Relaxed structures: MoN

Biaxial strain was applied to MoN in the (0001) plane. Positive strain is tensile. The atoms and the rest of the lattice relaxed, so that the only stress is the imposed one.

MoN (P63/mmc), -0.8% biaxial strain in the (0001) plane, relaxed in PBEsol:
{"group": "P6_3/mmc", "cell": {"a": 2.809, "c": 11.349}, "sites": [["Mo", "2a", 0, 0, 0], ["Mo", "2b", 0, 0, 0.25], ["N", "4f", "1/3", "2/3", 0.129]]}

MoN (P63/mmc), +0.8% biaxial strain in the (0001) plane, relaxed in PBEsol:
{"group": "P6_3/mmc", "cell": {"a": 2.855, "c": 11.247}, "sites": [["Mo", "2a", 0, 0, 0], ["Mo", "2b", 0, 0, 0.25], ["N", "4f", "1/3", "2/3", 0.1289]]}

MoN (P63/mmc), +1.6% biaxial strain in the (0001) plane, relaxed in PBEsol:
{"group": "P6_3/mmc", "cell": {"a": 2.877, "c": 11.197}, "sites": [["Mo", "2a", 0, 0, 0], ["Mo", "2b", 0, 0, 0.25], ["N", "4f", "1/3", "2/3", 0.1289]]}

MoN (P63/mmc), +1.6% biaxial strain in the (0001) plane, other dimensions held, relaxed in PBEsol:
{"group": "P6_3/mmc", "cell": {"a": 2.877, "c": 11.298}, "sites": [["Mo", "2a", 0, 0, 0], ["Mo", "2b", 0, 0, 0.25], ["N", "4f", "1/3", "2/3", 0.1291]]}
